Relaxed structures: In4Sb3P

In In4Sb3P, one In atom in 16 was replaced by Zn or Sn. All runs used one cell of 32 atoms, in which the atoms and the lattice relaxed.

Zn substituting for In in In4Sb3P (P-43m), 1 in 16, relaxed in PBE (VASP):
{"group": "R3m", "cell": {"a": 18.18, "c": 11.142}, "sites": [["In", "9b", 0.0779, 0.1558, 0.6735], ["In", "9b", 0.1667, 0.3334, 0.3191], ["In", "9b", 0.1756, 0.0878, 0.3336], ["In", "18c", 0.007, 0.2504, 0.007], ["P", "3a", 0, 0, 0.7588], ["P", "9b", 0.0002, 0.5001, 0.7487], ["Sb", "9b", 0.0832, 0.1663, 0.4176], ["Sb", "9b", 0.1546, 0.0773, 0.0797], ["Sb", "18c", 0.0006, 0.2505, 0.7511], ["Zn", "3a", 0, 0, 0.9765]]}

Sn substituting for In in In4Sb3P (P-43m), 1 in 16, relaxed in PBE (VASP):
{"group": "R3m", "cell": {"a": 18.301, "c": 11.268}, "sites": [["In", "9b", 0.0794, 0.1589, 0.6707], ["In", "9b", 0.1667, 0.3334, 0.3198], ["In", "9b", 0.1747, 0.0873, 0.3396], ["In", "18c", 0.0106, 0.2558, 0.0025], ["P", "3a", 0, 0, 0.7505], ["P", "9b", 0.1669, 0.3339, 0.0839], ["Sb", "9b", 0.0835, 0.1671, 0.4173], ["Sb", "9b", 0.1688, 0.0844, 0.0845], ["Sb", "18c", 0.0003, 0.2507, 0.7498], ["Sn", "3a", 0, 0, 0.9889]]}
